Relaxed structures: Ge2SeTe

Hydrostatic pressure was applied to Ge2SeTe. The atoms and the lattice relaxed at each pressure.

Ge2SeTe (P4/mmm), unstable to distortion according to a learned potential, relaxed in AM05 (VASP):
{"group": "P4/mmm", "cell": {"a": 4.067, "c": 5.758}, "sites": [["Ge", "1a", 0, 0, 0], ["Ge", "1d", 0.5, 0.5, 0.5], ["Se", "1b", 0, 0, 0.5], ["Te", "1c", 0.5, 0.5, 0]]}

Ge2SeTe (P4/mmm), unstable to distortion according to a learned potential, relaxed in LAK (VASP):
{"group": "P4/mmm", "cell": {"a": 4.203, "c": 5.947}, "sites": [["Ge", "1a", 0, 0, 0], ["Ge", "1d", 0.5, 0.5, 0.5], ["Se", "1b", 0, 0, 0.5], ["Te", "1c", 0.5, 0.5, 0]]}

Ge2SeTe (P4/mmm), unstable to distortion according to a learned potential, relaxed in LDA (CP2K):
{"group": "P4/mmm", "cell": {"a": 4.04, "c": 5.717}, "sites": [["Ge", "1a", 0, 0, 0], ["Ge", "1d", 0.5, 0.5, 0.5], ["Se", "1b", 0, 0, 0.5], ["Te", "1c", 0.5, 0.5, 0]]}

Ge2SeTe (P4/mmm), at 0.5 GPa, relaxed in r2SCAN (VASP):
{"group": "P4/mmm", "cell": {"a": 4.094, "c": 5.791}, "sites": [["Ge", "1a", 0, 0, 0], ["Ge", "1d", 0.5, 0.5, 0.5], ["Se", "1b", 0, 0, 0.5], ["Te", "1c", 0.5, 0.5, 0]]}

Ge2SeTe (P4/mmm), at 0.5 GPa, relaxed in PBEsol (GPAW):
{"group": "P4/mmm", "cell": {"a": 4.044, "c": 5.725}, "sites": [["Ge", "1a", 0, 0, 0], ["Ge", "1d", 0.5, 0.5, 0.5], ["Se", "1b", 0, 0, 0.5], ["Te", "1c", 0.5, 0.5, 0]]}

Ge2SeTe (P4/mmm), at 0.5 GPa, relaxed in AM05 (VASP):
{"group": "P4/mmm", "cell": {"a": 4.056, "c": 5.742}, "sites": [["Ge", "1a", 0, 0, 0], ["Ge", "1d", 0.5, 0.5, 0.5], ["Se", "1b", 0, 0, 0.5], ["Te", "1c", 0.5, 0.5, 0]]}

Ge2SeTe (P4/mmm), at 0.5 GPa, relaxed in LAK (VASP):
{"group": "P4/mmm", "cell": {"a": 4.189, "c": 5.926}, "sites": [["Ge", "1a", 0, 0, 0], ["Ge", "1d", 0.5, 0.5, 0.5], ["Se", "1b", 0, 0, 0.5], ["Te", "1c", 0.5, 0.5, 0]]}

Ge2SeTe (P4/mmm), at 0.5 GPa, relaxed in LDA (CP2K):
{"group": "P4/mmm", "cell": {"a": 4.029, "c": 5.702}, "sites": [["Ge", "1a", 0, 0, 0], ["Ge", "1d", 0.5, 0.5, 0.5], ["Se", "1b", 0, 0, 0.5], ["Te", "1c", 0.5, 0.5, 0]]}

Ge2SeTe (P4/mmm), at 1 GPa, relaxed in r2SCAN (VASP):
{"group": "P4/mmm", "cell": {"a": 4.082, "c": 5.774}, "sites": [["Ge", "1a", 0, 0, 0], ["Ge", "1d", 0.5, 0.5, 0.5], ["Se", "1b", 0, 0, 0.5], ["Te", "1c", 0.5, 0.5, 0]]}

Ge2SeTe (P4/mmm), at 1 GPa, relaxed in PBEsol (GPAW):
{"group": "P4/mmm", "cell": {"a": 4.033, "c": 5.71}, "sites": [["Ge", "1a", 0, 0, 0], ["Ge", "1d", 0.5, 0.5, 0.5], ["Se", "1b", 0, 0, 0.5], ["Te", "1c", 0.5, 0.5, 0]]}

Ge2SeTe (P4/mmm), at 1 GPa, relaxed in AM05 (VASP):
{"group": "P4/mmm", "cell": {"a": 4.045, "c": 5.727}, "sites": [["Ge", "1a", 0, 0, 0], ["Ge", "1d", 0.5, 0.5, 0.5], ["Se", "1b", 0, 0, 0.5], ["Te", "1c", 0.5, 0.5, 0]]}

Ge2SeTe (P4/mmm), at 1 GPa, relaxed in LAK (VASP):
{"group": "P4/mmm", "cell": {"a": 4.176, "c": 5.904}, "sites": [["Ge", "1a", 0, 0, 0], ["Ge", "1d", 0.5, 0.5, 0.5], ["Se", "1b", 0, 0, 0.5], ["Te", "1c", 0.5, 0.5, 0]]}

Ge2SeTe (P4/mmm), at 1 GPa, relaxed in LDA (CP2K):
{"group": "P4/mmm", "cell": {"a": 4.019, "c": 5.688}, "sites": [["Ge", "1a", 0, 0, 0], ["Ge", "1d", 0.5, 0.5, 0.5], ["Se", "1b", 0, 0, 0.5], ["Te", "1c", 0.5, 0.5, 0]]}

Ge2SeTe (P4/mmm), at 1.5 GPa, relaxed in r2SCAN (VASP):
{"group": "P4/mmm", "cell": {"a": 4.071, "c": 5.759}, "sites": [["Ge", "1a", 0, 0, 0], ["Ge", "1d", 0.5, 0.5, 0.5], ["Se", "1b", 0, 0, 0.5], ["Te", "1c", 0.5, 0.5, 0]]}

Ge2SeTe (P4/mmm), at 1.5 GPa, relaxed in PBEsol (GPAW):
{"group": "P4/mmm", "cell": {"a": 4.023, "c": 5.696}, "sites": [["Ge", "1a", 0, 0, 0], ["Ge", "1d", 0.5, 0.5, 0.5], ["Se", "1b", 0, 0, 0.5], ["Te", "1c", 0.5, 0.5, 0]]}

Ge2SeTe (P4/mmm), at 1.5 GPa, relaxed in AM05 (VASP):
{"group": "P4/mmm", "cell": {"a": 4.034, "c": 5.712}, "sites": [["Ge", "1a", 0, 0, 0], ["Ge", "1d", 0.5, 0.5, 0.5], ["Se", "1b", 0, 0, 0.5], ["Te", "1c", 0.5, 0.5, 0]]}

Ge2SeTe (P4/mmm), at 1.5 GPa, relaxed in LAK (VASP):
{"group": "P4/mmm", "cell": {"a": 4.164, "c": 5.883}, "sites": [["Ge", "1a", 0, 0, 0], ["Ge", "1d", 0.5, 0.5, 0.5], ["Se", "1b", 0, 0, 0.5], ["Te", "1c", 0.5, 0.5, 0]]}

Ge2SeTe (P4/mmm), at 1.5 GPa, relaxed in LDA (CP2K):
{"group": "P4/mmm", "cell": {"a": 4.009, "c": 5.674}, "sites": [["Ge", "1a", 0, 0, 0], ["Ge", "1d", 0.5, 0.5, 0.5], ["Se", "1b", 0, 0, 0.5], ["Te", "1c", 0.5, 0.5, 0]]}

Ge2SeTe (P4/mmm), at 2 GPa, relaxed in r2SCAN (VASP):
{"group": "P4/mmm", "cell": {"a": 4.061, "c": 5.744}, "sites": [["Ge", "1a", 0, 0, 0], ["Ge", "1d", 0.5, 0.5, 0.5], ["Se", "1b", 0, 0, 0.5], ["Te", "1c", 0.5, 0.5, 0]]}

Ge2SeTe (P4/mmm), at 2 GPa, relaxed in PBEsol (GPAW):
{"group": "P4/mmm", "cell": {"a": 4.013, "c": 5.682}, "sites": [["Ge", "1a", 0, 0, 0], ["Ge", "1d", 0.5, 0.5, 0.5], ["Se", "1b", 0, 0, 0.5], ["Te", "1c", 0.5, 0.5, 0]]}

Ge2SeTe (P4/mmm), at 2 GPa, relaxed in AM05 (VASP):
{"group": "P4/mmm", "cell": {"a": 4.024, "c": 5.697}, "sites": [["Ge", "1a", 0, 0, 0], ["Ge", "1d", 0.5, 0.5, 0.5], ["Se", "1b", 0, 0, 0.5], ["Te", "1c", 0.5, 0.5, 0]]}

Ge2SeTe (P4/mmm), at 2 GPa, relaxed in LAK (VASP):
{"group": "P4/mmm", "cell": {"a": 4.155, "c": 5.864}, "sites": [["Ge", "1a", 0, 0, 0], ["Ge", "1d", 0.5, 0.5, 0.5], ["Se", "1b", 0, 0, 0.5], ["Te", "1c", 0.5, 0.5, 0]]}

Ge2SeTe (P4/mmm), at 2 GPa, relaxed in LDA (CP2K):
{"group": "P4/mmm", "cell": {"a": 3.999, "c": 5.66}, "sites": [["Ge", "1a", 0, 0, 0], ["Ge", "1d", 0.5, 0.5, 0.5], ["Se", "1b", 0, 0, 0.5], ["Te", "1c", 0.5, 0.5, 0]]}
